Ti2VSnSe8 (P-3m1)

Ti2VSnSe8 was modelled from Hf2VSnSe8 (P-3m1; itself made from HfSe2 by substitution) by replacing Hf by Ti.

Method
VASP relaxed the cell in PBE+D3(BJ), with PBE PAW potentials (Ti_sv, V_sv, Se, Sn_d), a 500 eV cutoff, Gaussian smearing of 0.1 eV. That geometry also served for LDA (Quantum ESPRESSO).

Computing times, on virtual CPUs of a shared server
Method | k-points | One run
PBE+D3(BJ) (VASP) | 10×10×1 | not given
LDA (Quantum ESPRESSO) | 10×10×1 | 19 min on 2 CPUs
One run is the wall time to compute the 12-atom cell from scratch, at fixed geometry with those k-points, plus any analysis of its bands, orbitals and charges, which differs between methods.

The density of states is a broadened average over interpolated bands, and can be 20% or more from the value at the Fermi level itself. The spins were started parallel, and another order may lie lower.

Properties
Method | Formation energy (eV/atom) | Spin moment per atom (μB) | Volume per atom (Å³) | Density of states within 0.4 eV of E_F (states/eV per atom)
PBE+D3(BJ) | −0.772 | 0.09 | 21.51 | 0.42
LDA | n/a | 0.00 | n/a | 0.49

It has no band gap in PBE+D3(BJ), and the states at the Fermi level are mainly V d, Se p and Ti d.

Structure
The crystal is trigonal (P-3m1). Its primitive cell in POSCAR format:
Ti2VSnSe8
1.0
1.7831 3.0884 0
1.7831 -3.0884 0
0 0 -23.4335
V Se Sn Ti
1 8 1 2
Direct
0 0 0.5
0.6667 0.3333 0.1929
0.3333 0.6667 0.072
0.6667 0.3333 0.4377
0.3333 0.6667 0.3227
0.6667 0.3333 0.6773
0.3333 0.6667 0.5623
0.6667 0.3333 0.928
0.3333 0.6667 0.8071
0 0 0
0 0 0.2576
0 0 0.7424